Magnetic moments of Y2CrNi5 (R3m)

The starting structure is that of Y2CoNi5 (R3m), with Co replaced by Cr.

VASP relaxed the atoms and the lattice in PBE, with PBE PAW potentials (Cr_pv, Ni_pv, Y_sv), a 520 eV cutoff, Gaussian smearing of 0.1 eV and 6×6×6 k-points along the computed cell's own vectors. The spins are collinear and spin–orbit coupling is left out, so no moment has an orbital part. An atom's moment is the part within a sphere round it, so the atoms' moments needn't add up to the cell's. In a test, such moments on V to Ni lay typically 0.2 to 0.4 μB from measured ordered moments. In a test, a search of spin orders like the one below ended with antiparallel spins for three in four known antiferromagnets, and with parallel ones for seven in eight ferromagnets.

Computing times, on virtual CPUs of a shared server
Method | k-points | Work | Runs | Total CPU time
PBE (VASP) | 6×6×6 | 1 cell of 24 atoms, relaxed | 4 | 21 h
A total includes any relaxation, mostly from another method's geometry, and further runs for band edges, spin states, other properties or references, whose cells and meshes can differ.

The PBE formation energy is against the pure elements, each relaxed by the same method, and has no fitted corrections. In a test on known compounds, such values lay typically 0.05 eV per atom from measured enthalpies, and over 0.18 in one case of ten. It doesn't show whether the crystal is stable against other compounds.

The crystal is trigonal (R3m). Its 24-atom cell in extended XYZ format, in Å:
24
Lattice="-2.5237 4.3712 0 2.5237 4.3712 0 -2.5237 -1.4571 -16.205" pbc="T T T"
Cr 0 2.914 -0.019
Cr 0 2.914 -4.044
Cr -2.524 4.371 -12.116
Ni -1.268 3.646 -6.102
Ni -1.255 0.725 -14.196
Ni 1.268 3.646 -6.102
Ni -1.268 5.096 -14.196
Ni 0 1.45 -6.102
Ni -2.524 2.922 -14.196
Ni -1.235 6.541 -2.021
Ni -1.254 3.638 -10.087
Ni -1.289 2.17 -2.021
Ni -3.793 3.638 -10.087
Ni 0 4.403 -2.021
Ni -2.524 5.837 -10.087
Ni -2.524 4.371 -16.2
Ni 0 2.914 -8.091
Ni -2.524 4.371 -8.097
Y 0 5.828 -4.779
Y 0 2.914 -12.854
Y -2.524 4.371 -3.366
Y -2.524 1.457 -11.454
Y -2.524 4.371 -0.006
Y -2.524 1.457 -8.111

Spin moments in μB, in the same order of atoms:
PBE: 2.76 2.54 2.72 0.10 0.15 0.10 0.15 0.10 0.15 0.15 0.13 0.15 0.13 0.15 0.13 0.25 0.06 0.06 −0.03 −0.05 −0.06 −0.04 0.07 0.00

Net spin moment of the 24-atom cell: PBE gives 10.19 μB
Formation energy: PBE gives −0.262 eV/atom
Volume: PBE gives 14.90 Å³ per atom

In PBE the state given has parallel spins, and no gap or one of under 0.1 eV. Its spins started with sizes of 3 μB on Cr and 1.5 μB on Ni. The crystal was first relaxed from a start with parallel spins, and two other patterns of signs were then tried at that geometry. The first state is the one given. The nearest other had antiparallel spins that don't cancel, with a net moment of 3.39 μB for this cell, and lay 20 meV per atom of Cr above it. An order that wasn't tried may lie lower. The relaxation kept the symmetry of the atoms and their starting spins. Any distortions of under 0.02 Å were then averaged out.